Computed properties of Ta2WMoAs4 (Amm2)

Ta2WMoAs4 was derived from Ta2WMoP4 (Amm2; itself made from MoP by substitution) by replacing P by As.

Structure relaxed by r2SCAN in our DFT code. Relaxed separately: PBEsol (our DFT code).

Computing times, on virtual CPUs of a shared AMD EPYC server
Method | k-points | One run
r2SCAN (our DFT code) | 12×7×7 | 2.6 min on 1 CPU
PBEsol (our DFT code) | 12×7×7 | 1.8 min on 1 CPU
MS1 (VASP) | 12×7×7 | not given
LAK (VASP) | 12×7×7 | not given
HSE06 (our DFT code) | 10×6×6 | 73 s on 8 CPUs
One run is the wall time to compute the 8-atom cell from scratch, at fixed geometry with those k-points, plus any analysis of its bands, orbitals and charges, which differs between methods.

The resistivity is only the part that phonons cause in a perfect, ordered crystal, by the Boltzmann equation with harmonic phonons and no thermal expansion. In tests, half of 74 compounds measured 1.1 to 2 times r2SCAN's value, or 1.2 to 2.1 times PBEsol's, in part from their defects. A quarter measured more, carbides often several times as much, and a few about a third less than was computed. Spin-orbit coupling is left out, and can matter with Ta or W: in tests with Ta, W, Re, Ir and Pt, leaving it out put the resistivity 4 to 36% low. The mean over directions is the inverse of the mean conductivity, and is near a polycrystal's value.

Property | r2SCAN | PBEsol
Formation energy (eV/atom) | −0.360 | −0.360
Volume per atom (Å³) | 16.75 | 16.42
Resistivity from phonons at 300 K (mean over directions), in μΩ cm | 20.9 | 18.4
Bulk modulus (GPa) | n/a | 198

It has no band gap in r2SCAN, and the states at the Fermi level are mainly Ta d, Mo d and W d. It has none in HSE06 either.

At 0 K, r2SCAN finds no imaginary vibration in a supercell of 128 atoms.

The crystal is orthorhombic (Amm2). Its primitive cell in extended XYZ format, in Å:
8
Lattice="3.3784 0 0 0 3.3864 5.8561 0 -3.3864 5.8561" pbc="T T T"
As 1.689 1.693 6.856
As 0 -1.697 3.876
As 1.689 -1.693 6.856
As 0 1.697 3.876
Mo 1.689 0 2.942
Ta 0 0 11.701
Ta 0 0 5.847
W 1.689 0 8.8